Relaxed structures from a DFT study of Sb on Be's site in BeO (P63mc)

They can include metastable forms and reference structures, such as a clean host or a free molecule. Learned potentials proposed many of the starting structures, and made any amorphous part.

A periodic cell (Be51O52Sb, net moment 1 μB), relaxed in HSE06:
104
Lattice="6.7271 6.991 0 -2.6908 9.3213 0 4.0363 2.3303 8.741" pbc="T T T"
Sb 0.029 1.387 0.11
O 1.333 3.884 1.649
O 4.021 3.872 1.65
O 0 6.214 1.64
O 2.694 6.224 1.649
O 4.05 8.545 1.64
O 1.344 8.55 1.642
O -0.018 10.862 1.644
O 2.704 10.881 1.65
O 5.393 10.884 1.644
O 4.023 13.222 1.65
O 5.353 6.214 1.672
O -1.326 8.541 1.667
Be 2.676 3.104 2.182
Be 1.344 5.447 2.169
Be 4.018 5.423 2.192
Be 0.011 7.757 2.186
Be 2.685 7.776 2.177
O 6.719 8.548 2.185
Be 1.356 10.096 2.173
Be 4.052 10.105 2.179
Be 2.685 12.435 2.183
Be 5.379 12.443 2.172
Be 4.033 14.771 2.182
Be 5.316 7.733 2.337
Be -1.293 10.052 2.338
Be 6.721 10.164 2.302
O 2.683 3.106 3.842
O 4.026 5.425 3.842
O 1.343 5.454 3.807
O 0.005 7.763 3.831
O 2.683 7.784 3.817
O 1.353 10.098 3.811
O 4.047 10.099 3.825
O 2.687 12.435 3.834
O 5.38 12.442 3.815
O 4.041 14.777 3.818
O 5.316 7.745 3.932
O 8.125 7.734 3.931
O 6.716 10.172 3.919
Be 2.675 6.233 4.338
Be 2.695 10.863 4.335
Be 4.05 13.226 4.33
Be 1.339 3.923 4.37
Be 4.029 3.883 4.373
Be 5.382 6.202 4.381
Be 1.341 8.546 4.359
Be 4.008 8.553 4.404
Be 6.723 8.558 4.359
Be 0.025 10.867 4.382
Be 5.363 10.906 4.394
Be 6.729 13.21 4.357
Be 5.395 15.514 4.402
O 2.658 6.249 5.954
O 5.422 6.226 5.984
O 4.026 8.55 6.037
O 9.423 8.532 5.996
O 1.335 8.553 6.002
O 6.732 8.563 6.021
O 2.689 10.846 5.963
O 5.357 10.894 6.032
O 8.046 10.916 5.983
O 4.077 13.231 5.951
O 6.732 13.217 6.005
O 5.387 15.528 6.033
O 4.038 3.886 6.07
Be 2.783 12.396 6.431
Be 2.61 3.088 6.458
Be 4.032 5.547 6.483
Be 8.065 7.763 6.549
Be 1.343 10.097 6.529
Be 6.707 10.114 6.543
Be 5.402 12.444 6.546
Be 8.077 12.453 6.529
Be 4.041 14.759 6.537
Be 2.676 7.786 6.555
Be 5.391 7.781 6.554
Be 4.03 10.095 6.56
Be 6.73 14.763 6.552
O 4.025 5.886 7.998
O 9.057 9.954 8.031
O 3.085 12.255 7.994
O 6.716 5.423 8.194
O 8.042 7.714 8.206
O 5.428 7.831 8.206
O 2.633 7.853 8.205
O 4.05 10.051 8.208
O 6.658 10.12 8.2
O 5.482 12.444 8.204
O 8.1 12.448 8.19
O 6.723 14.766 8.205
O 8.055 17.095 8.178
Be 5.384 6.293 8.704
Be 4.042 8.538 8.727
Be 9.36 8.493 8.731
Be 6.733 8.569 8.734
Be 2.73 10.816 8.726
Be 5.36 10.879 8.73
Be 7.958 10.895 8.712
Be 4.163 13.2 8.709
Be 6.774 13.225 8.738
Be 9.414 13.306 8.707
Be 5.364 15.517 8.736
Be 8.044 15.566 8.737

A periodic cell (Be51O52Sb, charge -1), relaxed in HSE06:
104
Lattice="6.7271 6.991 0 -2.6908 9.3213 0 4.0363 2.3303 8.741" pbc="T T T"
Be 5.408 6.221 0.006
Be -1.408 8.561 0.009
Sb 0.015 1.311 0.15
O 1.335 3.883 1.645
O 0.003 6.204 1.641
O 1.346 8.546 1.647
O 4.057 8.54 1.639
O -0.021 10.853 1.641
O 2.705 10.874 1.65
O 5.393 10.882 1.644
O 4.018 3.861 1.651
O 2.697 6.224 1.656
O 5.34 6.185 1.715
O -1.31 8.506 1.716
O 4.019 13.212 1.655
Be 2.668 3.095 2.172
Be 1.344 5.439 2.159
Be 4.014 5.411 2.196
Be 0.016 7.742 2.192
Be 2.692 7.775 2.173
O 6.723 8.529 2.234
Be 1.352 10.091 2.169
Be 4.059 10.099 2.175
Be 2.684 12.43 2.18
Be 5.38 12.434 2.165
Be 4.036 14.762 2.195
Be 5.322 7.715 2.346
Be -1.298 10.029 2.344
Be 6.721 10.14 2.273
O 2.68 3.101 3.835
O 4.021 5.418 3.846
O 1.342 5.451 3.799
O 0.014 7.753 3.842
O 2.686 7.784 3.814
O 1.354 10.095 3.809
O 4.045 10.096 3.827
O 2.686 12.432 3.83
O 5.38 12.439 3.813
O 4.045 14.771 3.827
O 5.307 7.741 3.942
O 8.136 7.725 3.942
O 6.713 10.175 3.914
Be 2.672 6.23 4.335
Be 2.695 10.862 4.338
Be 4.053 13.225 4.329
Be 1.333 3.92 4.361
Be 4.025 3.881 4.375
Be 5.383 6.198 4.381
Be 1.345 8.54 4.361
Be 4.007 8.55 4.414
Be 6.725 8.556 4.351
Be 0.025 10.864 4.384
Be 5.365 10.902 4.393
Be 6.731 13.203 4.358
Be 5.402 15.511 4.409
O 2.647 6.249 5.937
O 4.085 13.239 5.938
O 4.036 3.891 6.049
O 5.439 6.227 5.969
O 1.339 8.543 5.995
O 9.43 8.536 5.991
O 4.024 8.552 6.045
O 6.737 8.567 6.025
O 2.686 10.851 5.959
O 5.35 10.896 6.032
O 8.039 10.922 5.967
O 6.729 13.214 6.003
O 5.396 15.53 6.038
Be 2.779 12.414 6.431
Be 2.61 3.101 6.457
Be 4.037 5.558 6.485
Be 1.343 10.086 6.527
Be 6.705 10.117 6.546
Be 5.397 12.445 6.55
Be 8.079 12.453 6.525
Be 4.045 14.765 6.537
Be 2.682 7.774 6.572
Be 5.391 7.778 6.569
Be 8.076 7.773 6.567
Be 4.016 10.103 6.582
Be 6.733 14.762 6.556
O 4.038 6.008 7.929
O 9.015 9.968 7.997
O 3.115 12.295 7.958
O 8.045 17.034 8.147
O 6.725 5.441 8.188
O 8.06 7.729 8.217
O 2.622 7.857 8.216
O 5.448 7.862 8.215
O 4.024 10.072 8.219
O 6.647 10.134 8.201
O 5.483 12.449 8.206
O 8.098 12.456 8.181
O 6.717 14.756 8.206
Be 5.365 6.291 8.684
Be 4.035 8.554 8.722
Be 6.752 8.579 8.735
Be 5.34 10.88 8.73
Be 7.964 10.906 8.696
Be 4.152 13.217 8.693
Be 6.775 13.222 8.734
Be 9.446 13.285 8.69
Be 5.368 15.534 8.731
Be 8.04 15.553 8.733

A periodic cell (Be51O52Sb, charge -2, net moment 1 μB), relaxed in HSE06:
104
Lattice="6.7271 6.991 0 -2.6908 9.3213 0 4.0363 2.3303 8.741" pbc="T T T"
Be 4.114 8.57 0
Be 5.408 10.803 0.006
Sb -0.092 1.607 0.312
O 4.02 3.867 1.647
O 1.325 8.543 1.648
O 1.338 3.901 1.671
O -0.002 6.209 1.655
O 2.688 6.222 1.655
O 5.344 6.214 1.668
O -1.33 8.532 1.665
O 3.97 8.545 1.72
O 0.018 10.86 1.675
O 2.707 10.884 1.655
O 5.359 10.94 1.722
O 4.016 13.235 1.65
Be 2.675 3.093 2.179
Be 1.344 5.447 2.172
Be 4.017 5.422 2.177
Be -0.003 7.757 2.178
Be 2.655 7.774 2.191
Be 1.361 10.092 2.165
Be 4.043 10.104 2.204
Be 2.685 12.434 2.174
Be 5.364 12.465 2.191
Be 4.027 14.787 2.164
Be 5.287 7.754 2.319
Be -1.296 10.061 2.286
Be 6.699 10.189 2.325
O 6.726 8.549 2.405
O 2.68 3.096 3.836
O 4.019 5.415 3.829
O 1.341 5.461 3.811
O 0.007 7.75 3.836
O 2.661 7.773 3.839
O 1.371 10.078 3.803
O 2.688 12.429 3.82
O 5.372 12.46 3.835
O 4.039 14.782 3.804
O 5.265 7.722 3.946
O 8.17 7.695 3.931
O 4.05 10.095 3.851
O 6.71 10.225 3.95
Be 2.67 6.227 4.34
Be 6.728 8.55 4.253
Be 2.697 10.851 4.334
Be 4.043 13.235 4.329
Be 1.342 3.93 4.379
Be 4.028 3.871 4.366
Be 5.377 6.197 4.366
Be 1.337 8.535 4.372
Be 3.992 8.543 4.426
Be 0.038 10.841 4.363
Be 5.358 10.919 4.425
Be 6.722 13.208 4.371
Be 5.402 15.507 4.4
O 2.656 6.235 5.942
O 2.678 10.81 5.93
O 4.076 13.241 5.926
O 4.043 3.879 6.018
O 5.443 6.219 5.956
O 1.34 8.527 6.015
O 6.739 8.558 6.005
O 8.056 10.921 5.972
O 6.717 13.209 6.008
O 5.394 15.519 6.03
O 6.754 17.814 5.954
O 4.025 8.542 6.056
O 5.357 10.89 6.057
Be 2.635 3.058 6.441
Be 4.05 5.515 6.433
Be 2.775 12.374 6.443
Be 8.072 7.768 6.542
Be 1.35 10.084 6.529
Be 8.068 12.445 6.532
Be 4.046 14.748 6.531
Be 2.688 7.755 6.589
Be 5.403 7.774 6.552
Be 4.021 10.103 6.597
Be 6.735 10.106 6.57
Be 5.367 12.438 6.586
Be 6.729 14.751 6.563
O 4.068 5.899 7.909
O 9.041 9.837 7.917
O 3.165 12.148 7.882
O 6.734 5.415 8.175
O 8.045 7.686 8.206
O 2.645 7.805 8.228
O 5.448 7.815 8.211
O 4.057 10.005 8.232
O 6.684 10.125 8.218
O 5.473 12.451 8.228
O 8.062 12.462 8.159
O 6.729 14.763 8.209
O 8.068 17.082 8.174
Be 5.397 6.243 8.689
Be 4.043 8.505 8.732
Be 9.387 8.514 8.692
Be 6.749 8.578 8.726
Be 2.715 10.888 8.695
Be 5.372 10.874 8.724
Be 4.025 13.165 8.702
Be 6.762 13.213 8.735
Be 5.365 15.501 8.727
Be 8.068 15.552 8.733

A periodic cell (Be51O52Sb, charge -3), relaxed in HSE06:
104
Lattice="6.7271 6.991 0 -2.6908 9.3213 0 4.0363 2.3303 8.741" pbc="T T T"
Sb 0.157 1.448 0.578
O 0.04 6.166 1.641
O 2.71 6.205 1.647
O 1.351 8.505 1.641
O 3.94 8.514 1.612
O 2.776 10.853 1.646
O 5.367 10.98 1.622
O 1.347 13.154 1.645
O 4.009 13.219 1.639
O 1.387 3.925 1.709
O 5.317 6.144 1.704
O -1.238 8.353 1.666
O 0.218 10.825 1.671
Be -1.104 9.935 2.1
Be 2.695 3.054 2.174
Be 1.384 5.438 2.172
Be 4.016 5.37 2.186
Be 0.058 7.679 2.189
Be 2.67 7.746 2.156
Be 1.468 10.053 2.178
Be 4.126 10.056 2.166
Be 2.701 12.403 2.167
Be 5.369 12.473 2.153
Be 4.034 14.769 2.166
Be 5.188 7.712 2.304
Be 6.675 10.282 2.312
O 6.187 8.85 2.507
O 2.693 3.077 3.83
O 4.001 5.358 3.84
O 1.363 5.489 3.812
O 0.014 7.75 3.841
O 8.105 7.724 3.752
O 2.666 7.769 3.817
O 1.388 10.058 3.812
O 4.076 10.073 3.834
O 2.698 12.401 3.821
O 5.372 12.463 3.813
O 4.037 14.749 3.811
O 5.195 7.599 3.973
Be 6.652 8.578 4.018
O 6.765 10.331 3.974
Be 2.687 6.224 4.339
Be -0.001 10.832 4.314
Be 2.718 10.832 4.339
Be 4.045 13.214 4.335
Be 5.377 15.534 4.347
Be 4.025 3.836 4.381
Be 1.38 3.956 4.385
Be 5.358 6.13 4.392
Be 1.346 8.524 4.369
Be 4.004 8.509 4.421
Be 5.383 10.92 4.414
Be 6.732 13.203 4.366
O 2.652 6.238 5.933
O 2.687 10.819 5.948
O 4.072 13.206 5.947
O 6.736 17.8 5.912
O 4.04 3.858 6.022
O 5.439 6.168 5.979
O 1.34 8.525 6.005
O 4.024 8.531 6.049
O 6.733 8.544 5.997
O 5.35 10.885 6.039
O 8.071 10.934 5.97
O 6.722 13.202 6.005
O 5.391 15.522 5.991
Be 2.626 3.057 6.479
Be 4.033 5.495 6.495
Be 8.06 7.78 6.545
Be 1.332 10.086 6.517
Be 6.74 10.076 6.532
Be 2.736 12.385 6.469
Be 8.089 12.434 6.534
Be 4.049 14.737 6.535
Be 6.722 14.753 6.543
Be 5.418 7.743 6.553
Be 2.693 7.753 6.579
Be 4.029 10.079 6.572
Be 5.385 12.422 6.567
O 4.013 5.968 7.914
O 8.95 9.816 7.901
O 3.032 12.214 7.964
O 6.745 5.394 8.172
O 8.048 7.657 8.205
O 5.449 7.801 8.209
O 2.621 7.854 8.207
O 4.05 10.026 8.201
O 6.638 10.104 8.185
O 5.464 12.423 8.203
O 8.095 12.431 8.169
O 6.726 14.737 8.193
O 8.054 17.082 8.159
Be 5.332 6.135 8.732
Be 4.065 8.501 8.71
Be 6.755 8.539 8.703
Be 9.424 8.6 8.733
Be 2.7 10.836 8.718
Be 8.06 10.827 8.666
Be 5.362 10.854 8.717
Be 4.066 13.173 8.726
Be 6.778 13.184 8.729
Be 9.442 13.24 8.689
Be 5.363 15.494 8.726
Be 8.04 15.565 8.723

A periodic cell (Be51O52Sb, charge -4, net moment 1 μB), relaxed in HSE06:
104
Lattice="6.7271 6.991 0 -2.6908 9.3213 0 4.0363 2.3303 8.741" pbc="T T T"
Be 5.444 10.757 0.005
Be -0.185 10.893 0.01
Be 2.732 10.875 0
Sb 0.003 1.547 0.197
O 1.372 3.928 1.696
O 4.027 3.854 1.662
O 0.003 6.196 1.671
O 2.702 6.234 1.671
O 5.343 6.174 1.703
O -1.318 8.494 1.699
O 1.325 8.541 1.672
O 3.982 8.553 1.694
O 0.055 10.864 1.711
O 2.724 10.88 1.668
O 5.361 10.928 1.708
O 4.015 13.227 1.665
Be 2.678 3.09 2.19
Be 4.021 5.417 2.178
Be 1.356 5.453 2.175
Be 0.002 7.745 2.189
Be 2.674 7.782 2.186
Be 5.353 7.764 2.217
Be -1.32 10.074 2.226
Be 1.37 10.089 2.172
Be 4.06 10.095 2.2
Be 6.722 10.133 2.228
Be 2.691 12.427 2.177
Be 5.371 12.449 2.186
Be 4.032 14.78 2.182
O 6.732 8.549 2.501
O 2.677 3.095 3.835
O 4.013 5.41 3.825
O 1.345 5.472 3.814
O 2.664 7.779 3.838
O 1.386 10.075 3.812
O 2.694 12.422 3.816
O 5.368 12.461 3.835
O 4.042 14.777 3.817
O 0.014 7.739 3.852
O 5.241 7.705 3.937
O 4.057 10.091 3.851
O 6.71 10.259 3.941
O 5.512 16.999 3.933
Be 6.725 8.551 4.158
Be 2.673 6.23 4.341
Be 2.705 10.845 4.34
Be 4.044 13.236 4.338
Be 1.331 3.933 4.373
Be 4.022 3.87 4.351
Be 5.372 6.205 4.368
Be 1.343 8.533 4.383
Be 4.007 8.533 4.433
Be 0.038 10.837 4.368
Be 5.37 10.915 4.43
Be 6.723 13.202 4.385
Be 5.411 15.516 4.411
O 2.642 6.234 5.929
O 2.673 10.809 5.925
O 4.073 13.248 5.923
O 4.042 3.881 5.955
O 5.45 6.211 5.951
O 1.341 8.524 6.018
O 6.743 8.561 6.029
O 8.049 10.941 5.957
O 6.712 13.21 6.019
O 5.403 15.521 6.039
O 6.769 17.822 5.954
O 4.024 8.54 6.066
O 5.346 10.894 6.062
Be 2.631 3.077 6.482
Be 4.046 5.511 6.473
Be 1.347 10.085 6.535
Be 2.754 12.387 6.457
Be 8.071 12.443 6.538
Be 4.049 14.755 6.537
Be 2.704 7.741 6.627
Be 5.409 7.766 6.589
Be 8.08 7.798 6.591
Be 4.014 10.111 6.631
Be 6.739 10.099 6.591
Be 5.344 12.433 6.633
Be 6.728 14.753 6.576
O 3.279 12.081 7.837
O 4.039 6.107 7.859
O 8.83 9.774 7.868
O 6.747 5.428 8.167
O 8.044 7.655 8.238
O 2.606 7.849 8.248
O 5.474 7.835 8.24
O 6.619 10.142 8.238
O 5.502 12.455 8.248
O 8.076 12.455 8.168
O 6.73 14.755 8.22
O 8.054 17.071 8.166
O 4.046 9.985 8.254
Be 5.353 6.169 8.709
Be 4.044 8.494 8.733
Be 6.766 8.579 8.726
Be 9.472 8.642 8.733
Be 2.646 10.941 8.72
Be 5.33 10.892 8.734
Be 8.109 10.875 8.712
Be 5.364 15.499 8.732
Be 8.051 15.567 8.74

A periodic cell (Be51O52Sb, charge -5), relaxed in HSE06:
104
Lattice="6.7271 6.991 0 -2.6908 9.3213 0 4.0363 2.3303 8.741" pbc="T T T"
Be 2.746 10.904 0.002
Be 5.474 10.546 0.083
O 4.035 3.869 1.661
O 1.391 3.96 1.681
O 0.003 6.196 1.664
O 5.353 6.215 1.683
O 2.716 6.256 1.675
O -1.33 8.51 1.666
O 1.327 8.55 1.672
O 4 8.558 1.683
O 0.042 10.868 1.671
O 2.715 10.884 1.665
O 5.33 10.937 1.705
O 4.005 13.255 1.666
Be 6.723 10.047 1.902
Be -1.376 10.105 2.143
Be 2.667 3.098 2.165
Be 4.03 5.438 2.181
Be 1.358 5.465 2.18
Be -0.007 7.749 2.172
Be 2.682 7.79 2.197
Be 1.355 10.1 2.169
Be 4.054 10.1 2.212
Be 2.698 12.434 2.168
Be 5.37 12.453 2.167
Be 4.024 14.799 2.181
Be 5.349 7.77 2.251
O 6.69 8.559 2.484
O 2.658 3.08 3.788
O 4.014 5.406 3.816
O 1.349 5.475 3.821
O 0.003 7.742 3.835
O 2.663 7.776 3.848
O 1.376 10.081 3.804
O 2.713 12.409 3.785
O 5.372 12.46 3.829
O 4.029 14.781 3.822
O 8.186 7.684 3.9
O 4.05 10.084 3.852
O 5.233 7.688 3.95
O 6.708 10.231 4.005
Be 6.725 8.589 4.098
Be 4.015 3.84 4.296
Be 2.703 10.845 4.344
Be 4.043 13.231 4.334
Be 1.317 3.917 4.367
Be 2.686 6.214 4.381
Be 5.346 6.19 4.418
Be 1.335 8.534 4.382
Be 0.016 10.841 4.356
Be 5.385 10.901 4.423
Be 6.724 13.201 4.379
Be 5.398 15.53 4.399
Be 4.008 8.528 4.45
O 4.036 3.757 5.83
O 2.68 10.792 5.929
O 4.069 13.244 5.923
O 6.747 17.813 5.947
O 2.656 6.212 5.969
O 5.423 6.186 6.013
O 1.323 8.53 5.997
O 8.061 10.944 5.963
O 6.713 13.213 6.017
O 5.395 15.522 6.026
O 4.041 8.541 6.069
O 6.749 8.556 6.054
O 5.343 10.903 6.069
Be 2.653 3.088 6.486
Be 1.338 10.088 6.524
Be 2.724 12.397 6.469
Be 8.088 12.444 6.545
Be 4.042 14.753 6.547
Be 5.424 7.769 6.608
Be 8.076 7.797 6.582
Be 4.02 10.105 6.632
Be 6.745 10.102 6.569
Be 5.346 12.437 6.619
Be 6.731 14.762 6.565
Be 4.058 5.433 6.726
Be 2.732 7.728 6.681
O 3.322 12.048 7.845
O 8.808 9.779 7.884
O 3.971 6.408 7.956
O 6.788 5.445 8.168
O 8.076 7.664 8.246
O 5.554 7.879 8.239
O 2.543 8.051 8.207
O 6.622 10.18 8.239
O 5.508 12.486 8.247
O 8.06 12.461 8.181
O 6.727 14.777 8.215
O 8.025 17.153 8.16
O 4.077 9.981 8.26
Sb 4.102 3.987 8.731
Be 5.355 6.223 8.712
Be 4.028 8.451 8.693
Be 6.806 8.614 8.725
Be 9.428 8.64 8.713
Be 2.697 10.897 8.692
Be 5.33 10.904 8.73
Be 8.062 10.878 8.688
Be 3.953 13.212 8.704
Be 5.376 15.512 8.734
Be 8.015 15.642 8.734

A periodic cell (Be51O52Sb, charge +3), relaxed in DD-RSH-CAM:
104
Lattice="6.7271 6.991 0 -2.6908 9.3213 0 4.0363 2.3303 8.741" pbc="T T T"
Be 1.447 4.016 0.044
Be 5.308 6.062 0.043
Be 0.013 6.211 0.007
Be 2.682 6.234 0.003
Be -1.286 8.385 0.05
Be 1.332 8.532 0.007
Be 0.169 10.881 0.044
Be 2.712 10.882 0.002
Be 5.284 11.018 0.05
Be 1.344 13.18 0.003
Be 4.019 13.219 0.002
Be 3.867 8.574 0.05
O 2.702 10.872 1.648
O 4.035 13.213 1.648
O 1.348 3.891 1.655
O 4.029 3.876 1.685
O 0.003 6.214 1.653
O 2.688 6.223 1.651
O 5.369 6.208 1.655
O -1.344 8.532 1.658
O 1.341 8.545 1.653
O 4.024 8.548 1.659
O 6.725 8.544 1.681
O 0.008 10.867 1.655
O 5.377 10.89 1.659
Be 2.67 3.091 2.174
Be 1.344 5.467 2.2
Be 4.012 5.457 2.165
Be 5.285 7.721 2.249
Be 0.019 7.752 2.209
Be 2.664 7.769 2.205
Be -1.255 10.033 2.25
Be 1.372 10.081 2.199
Be 4.031 10.104 2.211
Be 6.719 10.21 2.249
Be 2.723 12.409 2.154
Be 5.385 12.457 2.204
Be 4.036 14.746 2.206
O 2.69 3.105 3.838
O 1.343 5.441 3.832
O 4.035 5.433 3.836
O 0 7.767 3.843
O 2.688 7.769 3.837
O 5.379 7.766 3.834
O 8.076 7.763 3.835
O 1.347 10.094 3.831
O 4.038 10.096 3.837
O 6.726 10.104 3.834
O 2.691 12.427 3.834
O 5.382 12.432 3.837
O 4.038 14.76 3.833
Be 4.039 3.88 3.958
Be 2.69 10.849 4.349
Be 4.057 13.216 4.349
Be 1.329 3.906 4.358
Be 2.667 6.23 4.351
Be 5.404 6.216 4.357
Be 1.34 8.54 4.372
Be 4.026 8.547 4.378
Be 6.728 8.547 4.377
Be 0.009 10.85 4.358
Be 5.369 10.884 4.377
Be 6.726 13.211 4.372
Be 5.387 15.522 4.379
O 2.683 6.231 6.002
O 5.393 6.222 6.003
O 4.037 8.541 6.021
O 6.73 8.549 6.018
O 9.407 8.53 6.003
O 1.337 8.555 6.025
O 2.691 10.86 6.001
O 5.375 10.877 6.02
O 8.059 10.883 6.002
O 4.052 13.204 6.003
O 6.739 13.207 6.025
O 5.375 15.524 6.025
Be 4.035 5.577 6.433
Be 9.295 10.03 6.434
Be 2.81 12.357 6.431
O 4.034 3.883 6.472
Be 8.049 7.738 6.544
Be 2.677 7.802 6.544
Be 5.39 7.794 6.542
Be 1.34 10.09 6.536
Be 4.051 10.077 6.544
Be 6.698 10.098 6.543
Be 5.417 12.423 6.544
Be 8.069 12.441 6.537
Be 4.046 14.755 6.537
Be 6.728 14.758 6.552
O 6.701 5.408 8.224
O 4.038 5.707 8.2
O 8.039 7.717 8.214
O 2.664 7.819 8.207
O 5.404 7.801 8.203
O 9.181 9.964 8.2
O 4.052 10.062 8.204
O 6.687 10.102 8.203
O 2.922 12.291 8.201
O 5.44 12.423 8.208
O 8.113 12.419 8.217
O 6.725 14.759 8.219
O 8.061 17.129 8.217
Sb 4.034 3.885 8.518

A periodic cell (Be51O52Sb, charge +2, net moment 1 μB), relaxed in DD-RSH-CAM:
104
Lattice="6.7271 6.991 0 -2.6908 9.3213 0 4.0363 2.3303 8.741" pbc="T T T"
Be 1.426 4.004 0.012
Be 5.307 6.095 0.014
Be 2.686 6.234 0
Be -1.285 8.417 0.009
Be 3.895 8.57 0.013
Be 0.149 10.876 0.01
Be 2.715 10.892 0.002
Be 5.305 11.011 0.011
Be 1.341 13.186 0.003
Be 4.014 13.228 0.002
O 1.336 3.885 1.647
O -0.001 6.221 1.645
O 5.368 6.227 1.648
O 4.039 8.548 1.643
O -1.346 8.56 1.64
O 1.342 8.55 1.644
O -0.007 10.87 1.646
O 2.701 10.882 1.649
O 5.391 10.887 1.643
O 4.028 13.222 1.649
O 4.026 3.88 1.655
O 2.691 6.222 1.65
O 6.717 8.551 1.929
Be 2.692 3.109 2.196
Be 4.016 5.43 2.192
Be 1.343 5.463 2.187
Be 0.012 7.763 2.192
Be 2.672 7.772 2.19
Be 1.366 10.093 2.186
Be 4.036 10.11 2.195
Be 2.69 12.434 2.185
Be 5.378 12.458 2.189
Be 4.032 14.763 2.191
Be 5.292 7.73 2.297
Be -1.268 10.053 2.298
Be 6.721 10.201 2.297
O 2.691 3.112 3.85
O 1.343 5.449 3.82
O 4.033 5.433 3.847
O -0.002 7.771 3.829
O 2.685 7.78 3.825
O 1.346 10.099 3.819
O 4.042 10.101 3.827
O 2.685 12.436 3.844
O 5.382 12.437 3.824
O 4.039 14.771 3.823
O 5.356 7.763 3.879
O 8.091 7.757 3.879
O 6.723 10.132 3.88
Be 4.036 3.887 4.326
Be 2.673 6.236 4.342
Be 2.692 10.861 4.338
Be 4.052 13.22 4.339
Be 1.338 3.914 4.369
Be 5.393 6.214 4.367
Be 1.338 8.549 4.362
Be 4.018 8.554 4.386
Be 6.725 8.553 4.388
Be 0.014 10.864 4.369
Be 5.366 10.896 4.385
Be 6.726 13.215 4.362
Be 5.388 15.522 4.387
O 2.674 6.243 5.985
O 5.401 6.228 5.999
O 4.033 8.547 6.024
O 9.414 8.532 6.001
O 1.336 8.557 6.013
O 6.73 8.557 6.023
O 2.692 10.853 5.982
O 5.37 10.887 6.024
O 8.056 10.897 6
O 4.062 13.216 5.983
O 6.735 13.215 6.013
O 5.379 15.528 6.027
O 4.038 3.89 6.125
Be 2.608 3.068 6.423
Be 4.032 5.543 6.415
Be 2.781 12.38 6.405
Be 2.675 7.8 6.538
Be 5.389 7.791 6.54
Be 8.058 7.751 6.542
Be 1.342 10.095 6.529
Be 4.043 10.086 6.54
Be 6.705 10.109 6.54
Be 5.409 12.436 6.538
Be 8.069 12.45 6.53
Be 4.045 14.758 6.533
Be 6.728 14.763 6.55
O 4.029 5.725 8.101
O 9.184 9.974 8.112
O 2.948 12.279 8.087
O 6.706 5.415 8.21
O 8.039 7.723 8.206
O 2.66 7.83 8.202
O 5.405 7.807 8.201
O 4.057 10.062 8.199
O 6.688 10.108 8.2
O 5.447 12.432 8.203
O 8.103 12.434 8.206
O 6.726 14.766 8.21
O 8.061 17.125 8.207
Sb 4.057 3.888 8.697
Be 4.048 8.547 8.74
Be 5.373 10.87 8.739

A periodic cell (Be51O52Sb, charge +1), relaxed in DD-RSH-CAM:
104
Lattice="6.7271 6.991 0 -2.6908 9.3213 0 4.0363 2.3303 8.741" pbc="T T T"
Be 2.726 10.89 0.001
Be 4.013 13.239 0
O 1.33 3.881 1.646
O -0.003 6.22 1.643
O 2.691 6.221 1.649
O 5.369 6.233 1.648
O 4.042 8.546 1.643
O -1.347 8.567 1.637
O 1.342 8.55 1.641
O -0.015 10.867 1.644
O 2.701 10.883 1.649
O 5.393 10.884 1.642
O 4.027 13.223 1.648
O 4.024 3.879 1.651
O 6.707 8.553 2.111
Be 2.684 3.105 2.187
Be 4.022 5.433 2.187
Be 1.341 5.454 2.18
Be 0.005 7.77 2.183
Be 2.679 7.775 2.183
Be 1.355 10.096 2.178
Be 4.042 10.105 2.185
Be 2.687 12.435 2.183
Be 5.379 12.449 2.182
Be 4.032 14.773 2.18
Be 5.321 7.748 2.325
Be -1.306 10.073 2.323
Be 6.717 10.164 2.325
O 2.687 3.109 3.846
O 4.029 5.429 3.842
O 1.343 5.452 3.815
O -0.002 7.768 3.827
O 2.68 7.782 3.821
O 1.349 10.098 3.813
O 4.045 10.099 3.825
O 2.685 12.435 3.838
O 5.38 12.441 3.819
O 4.038 14.775 3.818
O 5.326 7.747 3.918
O 8.113 7.742 3.914
O 6.72 10.163 3.917
Be 2.674 6.235 4.339
Be 2.694 10.86 4.333
Be 4.05 13.224 4.333
Be 1.341 3.919 4.377
Be 4.032 3.884 4.351
Be 5.384 6.208 4.375
Be 1.337 8.549 4.357
Be 4.011 8.551 4.394
Be 6.722 8.554 4.367
Be 0.018 10.863 4.376
Be 5.364 10.903 4.393
Be 6.727 13.214 4.357
Be 5.39 15.52 4.393
O 2.668 6.249 5.971
O 5.407 6.225 5.996
O 4.028 8.548 6.03
O 9.418 8.53 5.999
O 1.333 8.557 6.01
O 6.73 8.559 6.022
O 2.692 10.843 5.965
O 5.364 10.889 6.03
O 8.056 10.904 5.999
O 4.071 13.22 5.965
O 6.736 13.215 6.009
O 5.38 15.523 6.031
O 4.039 3.889 6.1
Be 4.03 5.55 6.443
Be 2.794 12.372 6.426
Be 2.607 3.068 6.455
Be 2.672 7.799 6.542
Be 5.391 7.788 6.539
Be 8.058 7.752 6.54
Be 1.342 10.1 6.528
Be 4.039 10.088 6.546
Be 6.708 10.11 6.54
Be 5.408 12.438 6.541
Be 8.074 12.45 6.53
Be 4.042 14.753 6.533
Be 6.728 14.762 6.551
O 3.017 12.239 8.024
O 4.021 5.785 8.054
O 9.144 9.954 8.076
O 6.704 5.412 8.201
O 8.036 7.713 8.203
O 2.649 7.843 8.202
O 5.413 7.814 8.201
O 4.065 10.046 8.201
O 6.68 10.108 8.199
O 5.468 12.435 8.203
O 8.105 12.438 8.2
O 6.727 14.767 8.208
O 8.061 17.128 8.2
Sb 4.078 3.888 8.74
Be 5.429 6.324 8.731
Be 4.047 8.543 8.736
Be 9.337 8.456 8.735
Be 6.724 8.563 8.737
Be 2.765 10.778 8.724
Be 5.376 10.871 8.733
Be 7.955 10.881 8.734
Be 4.167 13.18 8.725
Be 9.368 13.336 8.731
Be 5.369 15.511 8.74
